Relaxed structures: CdZn7Te8

In CdZn7Te8, one Zn atom in 21 (site 5 of 7) was replaced by Al, Ga or In. All runs used one cell of 48 atoms, in which the atoms and the lattice relaxed.

Al substituting for Zn (site 5 of 7) in CdZn7Te8 (P3m1), 1 in 21, relaxed in r2SCAN:
{"group": "P31m", "cell": {"a": 7.568, "c": 28.638}, "sites": [["Al", "1a", 0, 0, 0.6306], ["Cd", "3c", 0, 0.3321, 0.5008], ["Te", "1a", 0, 0, 0.2157], ["Te", "1a", 0, 0, 0.4605], ["Te", "1a", 0, 0, 0.7237], ["Te", "1a", 0, 0, 0.9699], ["Te", "2b", "1/3", "2/3", 0.2156], ["Te", "2b", "1/3", "2/3", 0.4613], ["Te", "2b", "1/3", "2/3", 0.7243], ["Te", "2b", "1/3", "2/3", 0.9697], ["Te", "3c", 0, 0.3327, 0.847], ["Te", "3c", 0, 0.3334, 0.0927], ["Te", "3c", 0, 0.3337, 0.3386], ["Te", "3c", 0, 0.335, 0.6006], ["Zn", "1a", 0, 0, 0.1228], ["Zn", "1a", 0, 0, 0.3672], ["Zn", "1a", 0, 0, 0.8776], ["Zn", "2b", "1/3", "2/3", 0.1228], ["Zn", "2b", "1/3", "2/3", 0.3679], ["Zn", "2b", "1/3", "2/3", 0.6326], ["Zn", "2b", "1/3", "2/3", 0.8772], ["Zn", "3c", 0, 0.3335, 0.2453], ["Zn", "3c", 0, 0.3335, 0.0001], ["Zn", "3c", 0, 0.3368, 0.7549]]}

Al substituting for Zn (site 5 of 7) in CdZn7Te8 (P3m1), 1 in 21, relaxed in PBEsol:
{"group": "P31m", "cell": {"a": 7.508, "c": 28.384}, "sites": [["Al", "1a", 0, 0, 0.3698], ["Cd", "3c", 0, 0.6678, 0.4992], ["Te", "1a", 0, 0, 0.03], ["Te", "1a", 0, 0, 0.276], ["Te", "1a", 0, 0, 0.5393], ["Te", "1a", 0, 0, 0.7842], ["Te", "2b", "1/3", "2/3", 0.0303], ["Te", "2b", "1/3", "2/3", 0.2757], ["Te", "2b", "1/3", "2/3", 0.5387], ["Te", "2b", "1/3", "2/3", 0.7843], ["Te", "3c", 0, 0.663, 0.3998], ["Te", "3c", 0, 0.6663, 0.6613], ["Te", "3c", 0, 0.6666, 0.9072], ["Te", "3c", 0, 0.6673, 0.153], ["Zn", "1a", 0, 0, 0.1225], ["Zn", "1a", 0, 0, 0.6327], ["Zn", "1a", 0, 0, 0.8772], ["Zn", "2b", "1/3", "2/3", 0.1229], ["Zn", "2b", "1/3", "2/3", 0.3675], ["Zn", "2b", "1/3", "2/3", 0.6321], ["Zn", "2b", "1/3", "2/3", 0.8772], ["Zn", "3c", 0, 0.6635, 0.2452], ["Zn", "3c", 0, 0.6665, 0], ["Zn", "3c", 0, 0.6665, 0.7547]]}

Ga substituting for Zn (site 5 of 7) in CdZn7Te8 (P3m1), 1 in 21, spin-polarized, relaxed in r2SCAN:
{"group": "P31m", "cell": {"a": 7.55, "c": 28.792}, "sites": [["Cd", "3c", 0, 0.6625, 0.4993], ["Ga", "1a", 0, 0, 0.3718], ["Te", "1a", 0, 0, 0.0301], ["Te", "1a", 0, 0, 0.2743], ["Te", "1a", 0, 0, 0.5381], ["Te", "1a", 0, 0, 0.7848], ["Te", "2b", "1/3", "2/3", 0.0299], ["Te", "2b", "1/3", "2/3", 0.2758], ["Te", "2b", "1/3", "2/3", 0.5407], ["Te", "2b", "1/3", "2/3", 0.7845], ["Te", "3c", 0, 0.6478, 0.4014], ["Te", "3c", 0, 0.6661, 0.1526], ["Te", "3c", 0, 0.6666, 0.9072], ["Te", "3c", 0, 0.6679, 0.6619], ["Zn", "1a", 0, 0, 0.1224], ["Zn", "1a", 0, 0, 0.6303], ["Zn", "1a", 0, 0, 0.8769], ["Zn", "2b", "1/3", "2/3", 0.122], ["Zn", "2b", "1/3", "2/3", 0.3677], ["Zn", "2b", "1/3", "2/3", 0.6324], ["Zn", "2b", "1/3", "2/3", 0.8767], ["Zn", "3c", 0, 0.6658, 0.2448], ["Zn", "3c", 0, 0.6668, 0.9994], ["Zn", "3c", 0, 0.6673, 0.7541]]}

Ga substituting for Zn (site 5 of 7) in CdZn7Te8 (P3m1), 1 in 21, spin-polarized, relaxed in PBEsol:
{"group": "P31m", "cell": {"a": 7.486, "c": 28.549}, "sites": [["Cd", "3c", 0, 0.3375, 0.5007], ["Ga", "1a", 0, 0, 0.628], ["Te", "1a", 0, 0, 0.2153], ["Te", "1a", 0, 0, 0.4621], ["Te", "1a", 0, 0, 0.7255], ["Te", "1a", 0, 0, 0.9699], ["Te", "2b", "1/3", "2/3", 0.2156], ["Te", "2b", "1/3", "2/3", 0.4594], ["Te", "2b", "1/3", "2/3", 0.7243], ["Te", "2b", "1/3", "2/3", 0.9702], ["Te", "3c", 0, 0.332, 0.3382], ["Te", "3c", 0, 0.3334, 0.0928], ["Te", "3c", 0, 0.3339, 0.8474], ["Te", "3c", 0, 0.352, 0.5984], ["Zn", "1a", 0, 0, 0.123], ["Zn", "1a", 0, 0, 0.3698], ["Zn", "1a", 0, 0, 0.8776], ["Zn", "2b", "1/3", "2/3", 0.1233], ["Zn", "2b", "1/3", "2/3", 0.3675], ["Zn", "2b", "1/3", "2/3", 0.6324], ["Zn", "2b", "1/3", "2/3", 0.878], ["Zn", "3c", 0, 0.3327, 0.2459], ["Zn", "3c", 0, 0.3331, 0.0005], ["Zn", "3c", 0, 0.3341, 0.7552]]}

In substituting for Zn (site 5 of 7) in CdZn7Te8 (P3m1), 1 in 21, spin-polarized, relaxed in r2SCAN:
{"group": "P31m", "cell": {"a": 7.571, "c": 28.864}, "sites": [["Cd", "3c", 0, 0.3405, 0.4992], ["In", "1a", 0, 0, 0.6264], ["Te", "1a", 0, 0, 0.2149], ["Te", "1a", 0, 0, 0.4623], ["Te", "1a", 0, 0, 0.7293], ["Te", "1a", 0, 0, 0.9704], ["Te", "2b", "1/3", "2/3", 0.2154], ["Te", "2b", "1/3", "2/3", 0.4576], ["Te", "2b", "1/3", "2/3", 0.725], ["Te", "2b", "1/3", "2/3", 0.971], ["Te", "3c", 0, 0.3312, 0.3375], ["Te", "3c", 0, 0.3334, 0.093], ["Te", "3c", 0, 0.3349, 0.8486], ["Te", "3c", 0, 0.3717, 0.5966], ["Zn", "1a", 0, 0, 0.123], ["Zn", "1a", 0, 0, 0.3698], ["Zn", "1a", 0, 0, 0.8781], ["Zn", "2b", "1/3", "2/3", 0.1233], ["Zn", "2b", "1/3", "2/3", 0.3661], ["Zn", "2b", "1/3", "2/3", 0.6333], ["Zn", "2b", "1/3", "2/3", 0.8792], ["Zn", "3c", 0, 0.3323, 0.2455], ["Zn", "3c", 0, 0.3329, 0.001], ["Zn", "3c", 0, 0.3356, 0.7566]]}

In substituting for Zn (site 5 of 7) in CdZn7Te8 (P3m1), 1 in 21, spin-polarized, relaxed in PBEsol:
{"group": "P31m", "cell": {"a": 7.507, "c": 28.615}, "sites": [["Cd", "3c", 0, 0.6596, 0.5009], ["In", "1a", 0, 0, 0.3736], ["Te", "1a", 0, 0, 0.0296], ["Te", "1a", 0, 0, 0.2709], ["Te", "1a", 0, 0, 0.5375], ["Te", "1a", 0, 0, 0.7851], ["Te", "2b", "1/3", "2/3", 0.029], ["Te", "2b", "1/3", "2/3", 0.2749], ["Te", "2b", "1/3", "2/3", 0.5424], ["Te", "2b", "1/3", "2/3", 0.7845], ["Te", "3c", 0, 0.6293, 0.4035], ["Te", "3c", 0, 0.6652, 0.1514], ["Te", "3c", 0, 0.6665, 0.9069], ["Te", "3c", 0, 0.669, 0.6624], ["Zn", "1a", 0, 0, 0.122], ["Zn", "1a", 0, 0, 0.6301], ["Zn", "1a", 0, 0, 0.8771], ["Zn", "2b", "1/3", "2/3", 0.1209], ["Zn", "2b", "1/3", "2/3", 0.3665], ["Zn", "2b", "1/3", "2/3", 0.634], ["Zn", "2b", "1/3", "2/3", 0.8767], ["Zn", "3c", 0, 0.6643, 0.2434], ["Zn", "3c", 0, 0.6672, 0.9991], ["Zn", "3c", 0, 0.6678, 0.7546]]}
